Computed properties of Rh3Sb (P63/mmc)

The starting structure is a calculated one from the Alexandria database (agm002180597).

Structure relaxed by r2SCAN in our DFT code. Also run on that structure: the hybrid HSE06 (our DFT code). Relaxed separately: PBEsol (our DFT code) and the machine-learned potential SevenNet-0.

Computing times, on virtual CPUs of a shared AMD EPYC server
Method | k-points | One run
r2SCAN (our DFT code) | 8×8×9 | 39 s on 1 CPU
r2SCAN (GPAW) | 8×8×9 | not given
PBEsol (our DFT code) | 8×8×9 | 34 s on 1 CPU
r2SCAN+D3(BJ)+SOC (our DFT code) | 8×8×9 | 63 s on 2 CPUs
MS-B86bl (VASP) | 8×8×9 | not given
HSE06 (our DFT code) | 7×7×7 | 29 s on 8 CPUs
SevenNet-0 | n/a | under 1 s on 1 CPU
PBEsol+DMFT (w2dynamics) | 12×10×10 | not given
One run is the wall time to compute the 8-atom cell from scratch, at fixed geometry with those k-points, plus any analysis of its bands, orbitals and charges, which differs between methods. DMFT's k-points and times are for primitive cells, which can have fewer atoms, and one run covers its bands and all the iterations of its loop.

HSE06 tends to make a metal's bands too wide and its moments too large, so a GGA is often nearer to measurement. The density of states is a broadened average over interpolated bands, and can be 20% or more from the value at the Fermi level itself.

{"space_group": "P63/mmc (No. 194)", "abc_angstrom": [5.61, 5.61, 4.446], "angles": [90, 90, 120], "sites": [["Rh", "6h", 0.3272, 0.1636, 0.25], ["Sb", "2c", 0.3333, 0.6667, 0.25]]}

At 0 K, PBEsol finds it unstable, with imaginary vibration at the zone centre (down to 61i cm⁻¹).

Property | Method and value
Formation energy (eV/atom) | r2SCAN gives −0.220, PBEsol gives −0.218, SevenNet-0 gives −0.221
Volume per atom (Å³) | r2SCAN gives 15.15, PBEsol gives 14.92, SevenNet-0 gives 15.72
Bulk modulus (GPa) | PBEsol gives 234
Density of states at E_F (states/eV per atom) | r2SCAN gives 0.75, HSE06 gives 0.57, PBEsol gives 0.75
Shear modulus (GPa) | PBEsol gives 73
Debye temperature from elasticity (K) | PBEsol gives 336
Highest phonon at Γ (cm⁻¹) | PBEsol gives 251, SevenNet-0 gives 192

It has no band gap in r2SCAN, and the states at the Fermi level are mainly Rh d. It has none in HSE06 either. Dynamical mean-field theory (PBEsol+DMFT in w2dynamics; U = 4.5 eV and J = 0.67 eV on Rh d; a static U of 2 eV on Sb p) describes the paramagnet at 600 K. Such results depend on U and J, and some true Mott insulators stay metals. The paramagnet is a Fermi liquid. It has a mass enhancement of 1.2 and no large unscreened d moment.